Relaxed structures: W2MoSi6

Films of W2MoSi6 with (010) faces were cut to different thicknesses. Each has the bulk's composition, and bare surfaces. Indices refer to the conventional cell of the ordered crystal (Fmmm). On the tetragonal axes of the simpler crystal in which Mo and W aren't told apart, (010) is of the type {001}. The in-plane lattice was held at the bulk's, and all atoms relaxed.

The (010) surface of W2MoSi6 (Fmmm), 3.9 Å film, relaxed in PBE:
9
Lattice="7.2118 -0.0006 0 -1.4425 4.3279 0 0 0 15.6013" pbc="T T F"
Si 0 0 6.567
Si 4.325 1.441 6.558
Si 1.445 2.886 6.558
W 2.161 0.72 7.801
Mo -0.721 2.164 7.801
W 3.608 3.607 7.801
Si 0 0 9.034
Si 4.325 1.441 9.043
Si 1.445 2.886 9.043

The (010) surface of W2MoSi6 (Fmmm), 7.9 Å film, relaxed in PBE:
18
Lattice="7.2118 -0.0006 0 -1.4425 4.3279 0 0 0 19.5358" pbc="T T F"
Si 0 0 6.6
Si 4.336 1.445 6.588
Si 1.433 2.882 6.588
W 2.159 0.72 7.832
Mo -0.721 2.164 7.85
W 3.61 3.608 7.832
Si 0 0 9.134
Si 4.331 1.444 9.132
Si 1.438 2.884 9.132
Si 2.159 0.72 10.404
Si -0.721 2.164 10.402
Si 3.61 3.608 10.404
Mo 0 0 11.686
W 4.332 1.444 11.704
W 1.438 2.884 11.704
Si 2.155 0.718 12.948
Si -0.721 2.164 12.936
Si 3.615 3.609 12.948

The (010) surface of W2MoSi6 (Fmmm), 11.8 Å film, relaxed in PBE:
27
Lattice="7.2118 -0.0006 0 -1.4425 4.3279 0 0 0 23.4704" pbc="T T F"
Si 0 0 6.589
Si 4.332 1.444 6.577
Si 1.437 2.883 6.577
W 2.156 0.719 7.823
Mo -0.721 2.164 7.842
W 3.614 3.609 7.823
Si 0 0 9.116
Si 4.332 1.444 9.109
Si 1.438 2.884 9.109
Si 2.16 0.72 10.419
Si -0.721 2.164 10.423
Si 3.609 3.607 10.419
Mo 0 0 11.735
W 4.329 1.443 11.735
W 1.44 2.884 11.735
Si -0.721 2.164 13.048
Si 2.16 0.72 13.052
Si 3.609 3.607 13.052
Si 0 0 14.355
Si 4.332 1.444 14.361
Si 1.438 2.884 14.361
W 2.156 0.719 15.648
Mo -0.721 2.164 15.628
W 3.614 3.609 15.648
Si 0 0 16.881
Si 4.332 1.444 16.894
Si 1.437 2.883 16.894

The (010) surface of W2MoSi6 (Fmmm), 15.7 Å film, relaxed in PBE:
36
Lattice="7.2118 -0.0006 0 -1.4425 4.3279 0 0 0 27.4049" pbc="T T F"
Si 0 0 6.586
Si 4.333 1.444 6.57
Si 1.436 2.883 6.57
W 2.156 0.719 7.825
Mo -0.721 2.164 7.843
W 3.613 3.609 7.825
Si 0 0 9.113
Si 4.332 1.444 9.106
Si 1.438 2.884 9.106
Si 2.161 0.72 10.412
Si -0.721 2.164 10.415
Si 3.608 3.607 10.412
Mo 0 0 11.733
W 4.33 1.443 11.731
W 1.439 2.884 11.731
Si 2.16 0.72 13.029
Si -0.721 2.164 13.028
Si 3.61 3.607 13.029
Si 0 0 14.377
Si 4.331 1.444 14.376
Si 1.438 2.884 14.376
W 2.161 0.72 15.673
Mo -0.721 2.164 15.671
W 3.609 3.607 15.673
Si 0 0 16.989
Si 4.329 1.443 16.993
Si 1.44 2.884 16.993
Si 2.159 0.72 18.299
Si -0.721 2.164 18.292
Si 3.61 3.608 18.299
Mo 0 0 19.562
W 4.335 1.445 19.58
W 1.435 2.883 19.58
Si 2.158 0.719 20.835
Si -0.721 2.164 20.818
Si 3.612 3.608 20.835
